Relaxed structures: LuNbO4

Films of LuNbO4 were cut with (001) or (110) faces. Each has the bulk's composition, and bare surfaces. Indices refer to the conventional cell of the ordered crystal (C2/m). The in-plane lattice was held at the bulk's, and all atoms relaxed.

The (110) surface of LuNbO4 (C2/m), 11.3 Å film, relaxed in HSE06:
36
Lattice="7.0436 -0.0009 0 -1.8921 6.6709 0 0 0 23.3661" pbc="T T F"
O 0.748 5.473 6.508
O 3.539 3.847 6.987
O 6.227 2.66 7.142
Lu 1.261 3.461 7.119
O 2.424 1.619 7.497
Nb 4.53 2.372 7.758
Nb 0.536 6.443 8.032
O 4.578 0.454 8.059
O -1.221 6.115 8.379
Lu 3.829 5.374 8.562
O 1.499 4.685 8.818
O 4.518 3.195 9.388
O 2.679 0.183 10.21
O 3.618 5.275 10.736
Lu 1.293 4.702 10.957
O -0.692 3.974 11.279
O 2.432 2.929 11.418
Nb 4.602 3.621 11.525
Nb 2.441 1.082 11.841
O 4.61 1.773 11.948
O 0.692 0.729 12.087
Lu 5.75 0 12.409
O 1.533 6.098 12.63
O 4.364 4.519 13.157
O 2.525 1.507 13.978
O 5.544 0.017 14.548
Lu 1.322 6 14.804
O -0.672 5.259 14.987
O 2.465 4.248 15.307
Nb 4.615 4.93 15.334
Nb 2.513 2.331 15.608
O 4.619 3.083 15.869
Lu 5.782 1.242 16.247
O 0.816 2.042 16.224
O 3.504 0.855 16.38
O 4.402 5.9 16.858

The (110) surface of LuNbO4 (C2/m), 11.3 Å film, relaxed in PBEsol:
36
Lattice="7.0166 0.0001 0 -1.8839 6.6467 0 0 0 23.3661" pbc="T T F"
O 0.77 5.428 6.504
O 3.54 3.845 6.994
Lu 1.277 3.445 7.134
O 6.238 2.649 7.158
O 2.44 1.61 7.484
Nb 4.527 2.36 7.77
Nb 0.554 6.408 8.039
O 4.58 0.436 8.079
O -1.217 6.08 8.387
Lu 3.823 5.339 8.578
O 1.512 4.644 8.83
O 4.509 3.189 9.411
O 2.679 0.17 10.195
O 3.599 5.268 10.739
Lu 1.294 4.689 10.956
O -0.67 3.966 11.289
O 2.424 2.928 11.409
Nb 4.58 3.613 11.529
Nb 2.436 1.073 11.837
O 4.592 1.758 11.957
O 0.67 0.72 12.077
Lu 3.839 6.644 12.41
O 1.533 6.064 12.627
O 4.337 4.516 13.172
O 2.508 1.498 13.955
O 5.505 0.042 14.536
Lu 1.309 5.994 14.788
O -0.667 5.253 14.979
O 2.436 4.25 15.287
Nb 4.579 4.925 15.327
Nb 2.49 2.326 15.596
O 4.576 3.077 15.882
Lu 5.74 1.241 16.232
O 0.778 2.038 16.208
O 3.477 0.841 16.372
O 4.362 5.905 16.862

The (110) surface of LuNbO4 (C2/m), 11.3 Å film, relaxed in r2SCAN:
36
Lattice="7.047 -0.0012 0 -1.8932 6.6659 0 0 0 23.3661" pbc="T T F"
O 0.757 5.451 6.498
O 3.553 3.846 6.98
O 6.263 2.654 7.148
Lu 1.277 3.452 7.12
O 2.428 1.612 7.494
Nb 4.551 2.365 7.756
Nb 0.535 6.427 8.033
O 4.594 0.44 8.058
O -1.233 6.09 8.385
Lu 3.829 5.357 8.567
O 1.512 4.658 8.821
O 4.527 3.195 9.397
O 2.688 0.172 10.199
O 3.616 5.281 10.735
Lu 1.302 4.698 10.955
O -0.672 3.981 11.288
O 2.43 2.93 11.413
Nb 4.612 3.622 11.527
Nb 2.435 1.076 11.839
O 4.616 1.768 11.953
O 0.671 0.719 12.078
Lu 5.744 0 12.411
O 1.537 6.084 12.631
O 4.359 4.526 13.167
O 2.52 1.503 13.97
O 5.534 0.04 14.545
Lu 1.324 6.007 14.799
O -0.661 5.276 14.981
O 2.452 4.258 15.308
Nb 4.618 4.937 15.333
Nb 2.496 2.333 15.61
O 4.618 3.086 15.872
Lu 5.769 1.246 16.246
O 0.783 2.044 16.218
O 3.494 0.852 16.386
O 4.396 5.913 16.868
